Computed properties of Sc2GeSe4 (P-1)

Sc2GeSe4 was built from Sc2GeTe4 (C2/m) by replacing Te by Se, then rearranging the Sc and Ge atoms into a pattern of space group P-1.

Structure relaxed by HSE06 in the program VASP. Relaxed separately: r2SCAN (VASP) and the machine-learned potential PET-OMat-S.

Computing times, on virtual CPUs of a shared Intel Xeon server
Method | k-points | One run
HSE06 (VASP) | 2×2×2 | 11 min on 16 CPUs
r2SCAN (VASP) | 5×5×4 | 6 min on 16 CPUs
TPSSh (VASP) | 2×2×2 | 14 min on 16 CPUs
PET-OMat-S | n/a | under 1 s on 1 CPU
One run is the wall time to compute the 14-atom cell from scratch, at fixed geometry with those k-points, plus any analysis of its bands, orbitals and charges, which differs between methods. Semilocal runs correct the energies, forces and stresses of HSE06 (VASP) and TPSSh (VASP) for a coarse k-mesh, and a single run's time leaves them out.

The HSE06 k-mesh is coarse, which can put its gap about 0.05 eV off.

Band gap (eV): HSE06 gives 1.05, r2SCAN gives 0.57
Formation energy (eV/atom): HSE06 gives −1.395, r2SCAN gives −1.401, PET-OMat-S gives −1.233
Volume per atom (Å³): HSE06 gives 24.28, r2SCAN gives 24.28, PET-OMat-S gives 24.65
Bulk modulus (GPa): PET-OMat-S gives 46
Harmonic-mean electron mass (m_e): r2SCAN gives 0.656

In HSE06 the gap is indirect; the conduction edge is mainly Sc d. PBEsol in the program GPAW disagrees on the band gap, giving 0.20 eV.

At 0 K, PET-OMat-S finds no imaginary vibration at the zone centre. In HSE06 another ordering, of space group C2/m, lies 15 meV/atom lower.

The crystal is triclinic (P-1). Its primitive cell in fractional coordinates:
a, b, c = 7.35, 7.547, 7.797 Å; α, β, γ = 74.73°, 104.01°, 63.61°
Sc 0.2535 0.2756 0.9937
Sc 0.7465 0.7244 0.0063
Sc 0 0 0
Sc 0 0 0.5
Ge 0.241 0.3082 0.4788
Ge 0.759 0.6918 0.5212
Se 0.8091 0.4395 0.8512
Se 0.8025 0.4428 0.335
Se 0.1975 0.5572 0.665
Se 0.1909 0.5605 0.1488
Se 0.7131 0.0233 0.1685
Se 0.7308 0.019 0.6884
Se 0.2692 0.981 0.3116
Se 0.2869 0.9767 0.8315